Computed properties of ScInSe3 (P2/m)

This crystal was modelled from GaAlO3 (P2/m; itself made from Al2O3 by substitution) by replacing Al by In, then replacing Ga by Sc, then replacing O by Se.

Structure relaxed by HSE06 in the program VASP. Relaxed separately: r2SCAN (VASP) and the machine-learned potential SevenNet-0+D3(BJ).

Computing times, on virtual CPUs of a shared Intel Xeon server
Method | k-points | One run
HSE06 (VASP) | 3×5×2 | 21 min on 16 CPUs
r2SCAN (VASP) | 4×6×2 | 4.7 min on 2 CPUs
mTASK (VASP) | 4×6×2 | 51 min on 1 CPU
MN12-SX (VASP) | 3×4×1 | 9.9 min on 8 CPUs
SevenNet-0+D3(BJ) | n/a | under 1 s on 1 CPU
One run is the wall time to compute the 10-atom cell from scratch, at fixed geometry with those k-points, plus any analysis of its bands, orbitals and charges, which differs between methods. Semilocal runs correct the energies, forces and stresses of HSE06 (VASP) for a coarse k-mesh, and a single run's time leaves them out.

An atom moved by 1.9 Å as the cell relaxed, so its bonds may not be those that it was built with. A machine-learned potential finds that this structure, once disturbed, distorts and gains at least 113 meV per atom. The HSE06 k-mesh is coarse, which can put its gap about 0.05 eV off.

{"space_group": "P2/m (No. 10)", "abc_angstrom": [6.023, 4.185, 12.599], "angles": [90, 91.35, 90], "sites": [["Se", "2n", 0.4757, 0.5, 0.1632], ["Se", "1a", 0, 0, 0], ["Se", "2m", 0.0117, 0, 0.6594], ["Se", "1h", 0.5, 0.5, 0.5], ["In", "2n", 0.2762, 0.5, 0.6629], ["Sc", "2m", 0.2184, 0, 0.1661]]}

Method | Band gap (eV) | Formation energy (eV/atom) | Volume per atom (Å³) | Harmonic-mean electron mass (m_e)
HSE06 | 0.92 | −1.014 | 31.75 | 0.317
r2SCAN | 0.39 | −1.042 | 31.16 | 0.293
SevenNet-0+D3(BJ) | n/a | −0.857 | 28.71 | n/a

In HSE06 the valence edge is mainly Se p; the conduction edge is mainly In s, Sc d and Se p. PBEsol in the program VASP disagrees on the band gap, giving 0.00 eV. Local-orbital BLYP in the program SIESTA disagrees on the band gap, giving 0.03 eV. mBJ in the program VASP has no result, as it failed a test of convergence.

At 0 K, SevenNet-0+D3(BJ) finds it unstable, with imaginary vibration at the zone centre (down to 64i cm⁻¹).